Crystal record: LuScO3 (C2/m)

LuScO3 was derived from LuGaO3 (C2/m; itself made from Ga2O3 by substitution) by replacing Ga by Sc.

How was it computed?
The geometry is from PBE (VASP, 520 eV cutoff) under symmetry constraints. Single-point runs followed with r2SCAN+rVV10 (VASP). Values from the machine-learned potential MACE-MPA-0 follow a separate relaxation.

Computing times, on virtual CPUs of a shared server
Method | k-points | One run
PBE (VASP) | 8×4×8 | 4 min on 2 CPUs
r2SCAN+rVV10 (VASP) | 8×4×8 | 7 min on 4 CPUs
MACE-MPA-0 | n/a | under 1 s on 1 CPU
One run is the wall time to compute the 10-atom cell from scratch, at fixed geometry with those k-points, plus any analysis of its bands, orbitals and charges, which differs between methods.

PBE (VASP): With the Lu_3 pseudopotential, Lu's bonds to O and F come out up to about 1% shorter than in all-electron runs with the same functional, and volumes up to 4% smaller.

Where are the atoms?
data_LuScO3
_symmetry_space_group_name_H-M 'C2/m'
_symmetry_Int_Tables_number 12
_cell_length_a 12.088
_cell_length_b 3.26
_cell_length_c 6.99
_cell_angle_alpha 90
_cell_angle_beta 106.33
_cell_angle_gamma 90
loop_
_atom_site_label
_atom_site_fract_x
_atom_site_fract_y
_atom_site_fract_z
O1 0.4784 0 0.2093
O2 0.1591 0 0.5221
O3 0.2127 0 0.1508
Sc1 0.6496 0 0.3352
Lu1 0.1352 0 0.824

Lu has 6 O at 2.10 to 2.43 Å; Sc has 6 O at 2.01 to 2.34 Å.

What does the calculation predict?
Band gap (eV): PBE gives 4.03, r2SCAN+rVV10 gives 4.58
Formation energy (eV/atom): PBE gives −3.542, MACE-MPA-0 gives −3.695
Volume per atom (Å³): PBE gives 13.22, MACE-MPA-0 gives 13.18
Bulk modulus (GPa): MACE-MPA-0 gives 141

In PBE the gap is nearly direct; the valence edge is mainly O p; the conduction edge is mainly Sc d and Lu d.

What is known of its stability?
At 0 K, MACE-MPA-0 finds no imaginary vibration in a supercell of 20 atoms.